Relaxed structures: CaPdAgSi2

In CaPdAgSi2, every Pd atom was replaced by Cu or Zn. Each began in the structure of CaPdAgSi2, and the atoms and the lattice relaxed within its symmetry.

CaPdAgSi2 (I-4m2), relaxed in N12 (VASP):
{"group": "I-4m2", "cell": {"a": 4.176, "c": 10.006}, "sites": [["Ag", "2d", 0, 0.5, 0.75], ["Ca", "2a", 0, 0, 0], ["Pd", "2c", 0, 0.5, 0.25], ["Si", "4e", 0, 0, 0.3869]]}

CaCuAgSi2 (I-4m2), relaxed in N12 (VASP):
{"group": "I-4m2", "cell": {"a": 4.059, "c": 10.221}, "sites": [["Ag", "2d", 0, 0.5, 0.75], ["Ca", "2a", 0, 0, 0], ["Cu", "2c", 0, 0.5, 0.25], ["Si", "4e", 0, 0, 0.3897]]}

CaZnAgSi2 (I-4m2), relaxed in N12 (VASP):
{"group": "I-4m2", "cell": {"a": 4.098, "c": 10.435}, "sites": [["Ag", "2d", 0, 0.5, 0.75], ["Ca", "2a", 0, 0, 0], ["Si", "4e", 0, 0, 0.3917], ["Zn", "2c", 0, 0.5, 0.25]]}
